Crystal record: W5Mo2C7 (Cm)

The starting structure is that of WC (P-6m2), with 2/7 of the W replaced by Mo in one ordered arrangement.

Method
Our DFT code relaxed the cell in r2SCAN, with our DFT code's soft PAW datasets, plane waves to 500 eV, Gaussian smearing of 0.1 eV. A copy was also relaxed with the machine-learned potential PET-OMAD-S.

Computing times, on virtual CPUs of a shared Intel Xeon (Granite Rapids) server
Method | k-points | One run
r2SCAN (our DFT code) | 12×12×3 | 3 min on 4 CPUs
r2SCAN (VASP) | 12×12×3 | not given
r2SCAN+SOC (our DFT code) | 12×12×3 | 5.5 min on 8 CPUs
PET-OMAD-S | n/a | under 1 s on 1 CPU
One run is the wall time to compute the 14-atom cell from scratch, at fixed geometry with those k-points, plus any analysis of its bands, orbitals and charges, which differs between methods.

The density of states is a broadened average over interpolated bands, and can be 20% or more from the value at the Fermi level itself. The formation energy's elemental references include diamond-cubic C. The k-mesh alone can make changes of about 3% in the density of states, so its trend here is hardly resolved.

Properties
Method | Formation energy (eV/atom) | Volume per atom (Å³) | Bulk modulus (GPa) | Density of states within 0.4 eV of E_F (states/eV per atom)
r2SCAN | −0.228 | 10.40 | n/a | 0.16
PET-OMAD-S | −0.232 | 10.28 | 355 | n/a

It has no band gap in r2SCAN, and the states at the Fermi level are mainly W d and Mo d.

Stability
At 0 K, PET-OMAD-S finds no imaginary vibration in a supercell of 56 atoms.

Structure
Monoclinic, Cm (No. 8), with a = 7.581 Å, b = 2.914 Å, c = 13.183 Å, β = 91.6°
C 2a (0.429, 0, 0.8809), 2a (0.143, 0, 0.7384), 2a (0.857, 0, 0.5953), 2a (0.571, 0, 0.4522), 2a (0.285, 0, 0.3095), 2a (0.999, 0, 0.1670), 2a (0.715, 0, 0.0237)
Mo 2a (0.000, 0, 0.0002), 2a (0.286, 0, 0.1423)
W 2a (0.715, 0, 0.8577), 2a (0.429, 0, 0.7144), 2a (0.143, 0, 0.5714), 2a (0.857, 0, 0.4284), 2a (0.571, 0, 0.2854)